Relaxed structures: HfAsO4F

In HfAsO4F, every Hf atom was replaced by Ti or Sn. Each began in the structure of HfAsO4F, and the atoms and the lattice relaxed within its symmetry.

HfAsO4F (C2/m), relaxed in PBEsol (VASP):
{"group": "C2/m", "cell": {"a": 8.783, "b": 6.647, "c": 6.398, "beta": 107.29}, "sites": [["As", "4i", 0.1496, 0.5, 0.2959], ["F", "4i", 0.0226, 0, 0.8331], ["Hf", "4i", 0.2145, 0, 0.1138], ["O", "4i", 0.0461, 0.5, 0.7341], ["O", "4i", 0.2275, 0, 0.4486], ["O", "8j", 0.1976, 0.3139, 0.1374]]}

HfAsO4F (C2/m), relaxed in r2SCAN (VASP):
{"group": "C2/m", "cell": {"a": 8.78, "b": 6.636, "c": 6.412, "beta": 107.5}, "sites": [["As", "4i", 0.1497, 0.5, 0.2943], ["F", "4i", 0.0242, 0, 0.8344], ["Hf", "4i", 0.2149, 0, 0.1173], ["O", "4i", 0.0449, 0.5, 0.7355], ["O", "4i", 0.2294, 0, 0.4512], ["O", "8j", 0.1963, 0.3135, 0.1394]]}

TiAsO4F (C2/m), unstable to distortion according to a learned potential, relaxed in PBEsol (VASP):
{"group": "C2/m", "cell": {"a": 8.486, "b": 6.532, "c": 8.141, "beta": 121.15}, "sites": [["As", "4i", 0.1694, 0.5, 0.3073], ["F", "4i", 0.163, 0, 0.0667], ["O", "4i", 0.1414, 0, 0.716], ["O", "4i", 0.247, 0.5, 0.5468], ["O", "8j", 0.0366, 0.2927, 0.2006], ["Ti", "4i", 0.0299, 0, 0.2103]]}

TiAsO4F (C2/m), unstable to distortion according to a learned potential, relaxed in r2SCAN (VASP):
{"group": "C2/m", "cell": {"a": 8.442, "b": 6.526, "c": 8.017, "beta": 120.64}, "sites": [["As", "4i", 0.1402, 0.5, 0.3041], ["F", "4i", 0.0932, 0, 0.9269], ["O", "4i", 0.0713, 0.5, 0.7197], ["O", "4i", 0.2023, 0, 0.4558], ["O", "8j", 0.1677, 0.2935, 0.1977], ["Ti", "4i", 0.1838, 0, 0.2088]]}

SnAsO4F (C2/m), unstable to distortion according to a learned potential, relaxed in PBEsol (VASP):
{"group": "C2/m", "cell": {"a": 8.501, "b": 6.602, "c": 8.187, "beta": 118.69}, "sites": [["As", "4i", 0.1638, 0.5, 0.3147], ["F", "4i", 0.1637, 0, 0.0536], ["O", "4i", 0.1366, 0, 0.6827], ["O", "4i", 0.2139, 0.5, 0.5448], ["O", "8j", 0.0273, 0.3027, 0.1989], ["Sn", "4i", 0.0416, 0, 0.2237]]}

SnAsO4F (C2/m), unstable to distortion according to a learned potential, relaxed in r2SCAN (VASP):
{"group": "C2/m", "cell": {"a": 8.476, "b": 6.6, "c": 8.225, "beta": 119.98}, "sites": [["As", "4i", 0.1603, 0.5, 0.311], ["F", "4i", 0.1657, 0, 0.0605], ["O", "4i", 0.1434, 0, 0.6914], ["O", "4i", 0.2174, 0.5, 0.5411], ["O", "8j", 0.0247, 0.302, 0.1977], ["Sn", "4i", 0.037, 0, 0.2212]]}

TiAsO4F (C2/m), held on the lattice of HfAsO4F, relaxed in HSE06 (VASP):
{"group": "C2/m", "cell": {"a": 8.797, "b": 6.647, "c": 6.419, "beta": 107.74}, "sites": [["As", "4i", 0.138, 0.5, 0.2815], ["F", "4i", 0.0818, 0, 0.8823], ["O", "4i", 0.0608, 0.5, 0.7428], ["O", "4i", 0.2279, 0, 0.4662], ["O", "8j", 0.172, 0.2892, 0.1582], ["Ti", "4i", 0.2154, 0, 0.1703]]}

TiAsO4F (C2/m), held on the lattice of HfAsO4F, relaxed in PBEsol (VASP):
{"group": "C2/m", "cell": {"a": 8.783, "b": 6.647, "c": 6.398, "beta": 107.3}, "sites": [["As", "4i", 0.1387, 0.5, 0.2847], ["F", "4i", 0.0735, 0, 0.8736], ["O", "4i", 0.062, 0.5, 0.7385], ["O", "4i", 0.2216, 0, 0.4629], ["O", "8j", 0.1733, 0.2906, 0.152], ["Ti", "4i", 0.2121, 0, 0.1631]]}

TiAsO4F (C2/m), held on the lattice of HfAsO4F, relaxed in r2SCAN (VASP):
{"group": "C2/m", "cell": {"a": 8.78, "b": 6.636, "c": 6.412, "beta": 107.5}, "sites": [["As", "4i", 0.1327, 0.5, 0.2813], ["F", "4i", 0.0607, 0, 0.8632], ["O", "4i", 0.0659, 0.5, 0.7436], ["O", "4i", 0.2267, 0, 0.4689], ["O", "8j", 0.1722, 0.2916, 0.1538], ["Ti", "4i", 0.2015, 0, 0.1661]]}
